Relaxed structures: KTcO4

In KTcO4, every K atom was replaced by Rb or Ag. Each began in the structure of KTcO4, and the atoms and the lattice relaxed within its symmetry.

KTcO4 (I41/a), relaxed in PBEsol (VASP):
{"group": "I4_1/a", "origin": 2, "cell": {"a": 5.654, "c": 12.594}, "sites": [["K", "4b", 0, 0.25, 0.625], ["O", "16f", 0.1195, 0.0316, 0.2025], ["Tc", "4a", 0, 0.25, 0.125]]}

KTcO4 (I41/a), relaxed in LDA (SIESTA):
{"group": "I4_1/a", "origin": 2, "cell": {"a": 5.487, "c": 12.202}, "sites": [["K", "4b", 0, 0.25, 0.625], ["O", "16f", 0.1292, 0.0265, 0.2054], ["Tc", "4a", 0, 0.25, 0.125]]}

RbTcO4 (I41/a), relaxed in PBEsol (VASP):
{"group": "I4_1/a", "origin": 2, "cell": {"a": 5.821, "c": 13.094}, "sites": [["O", "16f", 0.1117, 0.036, 0.1997], ["Rb", "4b", 0, 0.25, 0.625], ["Tc", "4a", 0, 0.25, 0.125]]}

RbTcO4 (I41/a), relaxed in LDA (SIESTA):
{"group": "I4_1/a", "origin": 2, "cell": {"a": 5.67, "c": 12.651}, "sites": [["O", "16f", 0.1232, 0.0333, 0.2029], ["Rb", "4b", 0, 0.25, 0.625], ["Tc", "4a", 0, 0.25, 0.125]]}

AgTcO4 (I41/a), relaxed in PBEsol (VASP):
{"group": "I4_1/a", "origin": 2, "cell": {"a": 5.258, "c": 11.327}, "sites": [["Ag", "4b", 0, 0.25, 0.625], ["O", "16f", 0.1363, 0.0152, 0.2107], ["Tc", "4a", 0, 0.25, 0.125]]}

AgTcO4 (I41/a), relaxed in LDA (SIESTA):
{"group": "I4_1/a", "origin": 2, "cell": {"a": 5.146, "c": 11.192}, "sites": [["Ag", "4b", 0, 0.25, 0.625], ["O", "16f", 0.147, 0.0108, 0.2118], ["Tc", "4a", 0, 0.25, 0.125]]}

RbTcO4 (I41/a), held on the lattice of KTcO4, relaxed in PBEsol (VASP):
{"group": "I4_1/a", "origin": 2, "cell": {"a": 5.654, "c": 12.594}, "sites": [["O", "16f", 0.1231, 0.0347, 0.7026], ["Rb", "4a", 0, 0.25, 0.125], ["Tc", "4b", 0, 0.25, 0.625]]}

RbTcO4 (I41/a), held on the lattice of KTcO4, relaxed in LDA (SIESTA):
{"group": "I4_1/a", "origin": 2, "cell": {"a": 5.488, "c": 12.2}, "sites": [["O", "16f", 0.1345, 0.0316, 0.2058], ["Rb", "4b", 0, 0.25, 0.625], ["Tc", "4a", 0, 0.25, 0.125]]}
